Relaxed structures: CoNi3Si4

In CoNi3Si4, one Ni atom in 12 (site 1 of 3) was replaced by Cu or Pt. All runs used one cell of 32 atoms, in which the atoms and the lattice relaxed.

CoNi3Si4 (Pm), relaxed in PBEsol:
{"group": "Pm", "cell": {"a": 5.118, "b": 3.262, "c": 5.611, "beta": 90.14}, "sites": [["Co", "1a", 0.5079, 0, 0.3099], ["Ni", "1a", 0.0094, 0, 0.1886], ["Ni", "1b", 0.4924, 0.5, 0.6904], ["Ni", "1b", 0.9933, 0.5, 0.8099], ["Si", "1a", 0.1838, 0, 0.5778], ["Si", "1a", 0.6774, 0, 0.924], ["Si", "1b", 0.3245, 0.5, 0.0842], ["Si", "1b", 0.8113, 0.5, 0.4152]]}

Cu substituting for Ni (site 1 of 3) in CoNi3Si4 (Pm), 1 in 12, relaxed in PBEsol:
32
Lattice="-5.1288 0 5.5996 5.1347 0 5.6052 -5.1317 6.55 -0.0028" pbc="T T T"
Ni -2.607 1.619 1.726
Ni -2.6 4.913 1.74
Si 0.948 0.002 2.36
Si -4.184 3.273 2.358
Si -0.995 1.626 3.28
Si -6.032 4.913 3.322
Si -0.946 4.913 3.272
Co -2.52 3.294 3.855
Co -7.656 6.493 3.858
Co -2.52 6.531 3.855
Ni 0.058 3.262 4.543
Ni 0.053 0.036 4.559
Ni -5.079 3.239 4.556
Si -3.445 1.625 5.104
Si 1.686 1.65 5.106
Si -3.499 4.913 5.089
Si 3.49 0.022 6
Si -6.78 3.276 6.04
Si -1.641 3.253 5.997
Si -6.78 6.549 6.04
Ni -5.157 1.624 6.655
Ni -0.026 1.651 6.658
Ni -5.148 4.913 6.67
Ni -0.048 4.913 6.675
Ni -2.604 1.656 7.329
Cu -2.607 4.913 7.373
Si 0.911 0.039 7.98
Si -4.221 3.236 7.978
Si -0.992 1.649 8.883
Co -2.522 3.332 9.463
Ni 0.061 0.013 10.146
Si -3.475 4.913 10.763

Pt substituting for Ni (site 1 of 3) in CoNi3Si4 (Pm), 1 in 12, relaxed in PBEsol:
32
Lattice="-5.1395 0 5.6492 5.145 0 5.6544 -5.1423 6.5596 -0.0026" pbc="T T T"
Ni -2.606 4.92 1.749
Ni -2.613 1.653 1.75
Si -4.193 3.282 2.382
Si -4.193 6.557 2.382
Si -0.962 1.628 3.291
Si -1.004 4.92 3.32
Si -6.075 4.92 3.402
Co -2.534 0.045 3.926
Co 2.611 0.052 3.89
Co -2.532 3.228 3.888
Ni 0.056 0.025 4.593
Ni -5.087 3.255 4.59
Ni 0.053 3.285 4.575
Si -3.486 4.92 5.071
Si -3.481 1.633 5.202
Si 1.661 1.647 5.205
Si 3.503 0.073 6.027
Si -1.639 3.207 6.024
Si -6.792 3.283 6.083
Si -6.792 6.557 6.083
Ni -5.174 1.634 6.725
Ni -0.032 1.645 6.727
Ni -5.187 4.92 6.718
Ni 0.009 4.92 6.723
Ni -2.61 1.627 7.402
Pt -2.582 4.92 7.391
Si 0.907 0.042 8.071
Si -4.236 3.238 8.068
Si -0.959 1.651 8.943
Co -2.531 3.235 9.578
Ni -5.086 6.554 10.224
Si -3.459 4.92 10.814
